Relaxed structures: LaSO

Superlattices of LaSO and LaTeO were built with (001) interfaces. Each has n planes of S and then n of Te, and n was varied. Each stands free: its atoms and lattice relaxed, so the two kinds of layer share one in-plane lattice. The two pure crystals are given unstrained, in the same structure.

La2TeSO2 (Aem2), 2 + 2 superlattice, relaxed in r2SCAN (VASP):
{"group": "Aem2", "cell": {"a": 6.174, "b": 13.664, "c": 6.121}, "sites": [["La", "8d", 0.2459, 0.0814, 0.2632], ["O", "4a", 0, 0, 0.0097], ["O", "4b", 0.5, 0, 0.023], ["S", "4c", 0.0959, 0.25, 0.5785], ["Te", "4c", 0.373, 0.25, 0.8623]]}

La2TeSO2 (Aem2), 2 + 2 superlattice, relaxed in PBEsol (VASP):
{"group": "Aem2", "cell": {"a": 6.079, "b": 13.57, "c": 6.035}, "sites": [["La", "8d", 0.2545, 0.0822, 0.2642], ["O", "4a", 0, 0, 0.0216], ["O", "4b", 0.5, 0, 0.0115], ["S", "4c", 0.4122, 0.25, 0.5749], ["Te", "4c", 0.1257, 0.25, 0.8636]]}

La2TeSO2 (C2/m), 4 + 4 superlattice, relaxed in PBEsol (VASP):
{"group": "C2/m", "cell": {"a": 6.089, "b": 13.605, "c": 12.073, "beta": 90.28}, "sites": [["La", "4g", 0, 0.3403, 0], ["La", "4h", 0, 0.3228, 0.5], ["La", "8j", 0.0152, 0.1679, 0.2404], ["O", "8j", 0.2352, 0.2479, 0.6297], ["O", "8j", 0.2453, 0.2487, 0.8792], ["S", "4i", 0.1152, 0, 0.9318], ["S", "4i", 0.1522, 0.5, 0.8416], ["Te", "4i", 0.1347, 0.5, 0.3011], ["Te", "4i", 0.1723, 0, 0.4264]]}
